Crystal record: SbP5 (P21/m)

The starting structure is a calculated one from the Open Quantum Materials Database.

Method
r2SCAN: meta-GGA DFT (our DFT code), gave the structure
PBEsol: plane-wave DFT (our DFT code), relaxed for itself
SevenNet-l3i5: machine-learned potential, relaxed for itself

Computing times, on virtual CPUs of a shared AMD EPYC server
Method | k-points | One run
r2SCAN (our DFT code) | 7×4×6 | 93 s on 1 CPU
r2SCAN (VASP) | 7×4×6 | not given
PBEsol (our DFT code) | 7×4×6 | 57 s on 1 CPU
r2SCAN+SOC (our DFT code) | 7×4×6 | 78 s on 4 CPUs
HSE06 (VASP) | 6×4×6 | not given
SevenNet-l3i5 | n/a | under 1 s on 1 CPU
One run is the wall time to compute the 12-atom cell from scratch, at fixed geometry with those k-points, plus any analysis of its bands, orbitals and charges, which differs between methods. HSE06 (VASP) takes its exact exchange from every second k-point along each axis.

The formation energy's elemental references include orthorhombic P. The density of states is a broadened average over interpolated bands, and can be 20% or more from the value at the Fermi level itself.

Properties
Property | Method and value
Formation energy (eV/atom) | r2SCAN gives 0.093, PBEsol gives 0.073, SevenNet-l3i5 gives 0.027
Volume per atom (Å³) | r2SCAN gives 21.53, PBEsol gives 20.18, SevenNet-l3i5 gives 22.15
Bulk modulus (GPa) | PBEsol gives 50, SevenNet-l3i5 gives 41
Density of states within 0.4 eV of E_F (states/eV per atom) | r2SCAN gives 0.11, PBEsol gives 0.15
Shear modulus (GPa) | PBEsol gives 29, SevenNet-l3i5 gives 17
Debye temperature from elasticity (K) | PBEsol gives 337, SevenNet-l3i5 gives 266

It has no band gap in r2SCAN, and the states at the Fermi level are mainly P p and Sb p. It has none in HSE06 either.

Stability
At 0 K, SevenNet-l3i5 finds no imaginary vibration in a supercell of 48 atoms. In r2SCAN it is unstable against its elements.

Structure
The crystal is monoclinic (P21/m). Its primitive cell in POSCAR format:
SbP5
1.0
4.8483 0 -0.0786
0 9.5222 0
-1.2593 0 5.6154
P Sb
10 2
Direct
0.3032 0.75 0.9036
0.6968 0.25 0.0964
0.2883 0.0142 0.3854
0.7117 0.9858 0.6146
0.7117 0.5142 0.6146
0.2883 0.4858 0.3854
0.3681 0.0861 0.0447
0.6319 0.9139 0.9553
0.6319 0.5861 0.9553
0.3681 0.4139 0.0447
0.9707 0.75 0.467
0.0293 0.25 0.533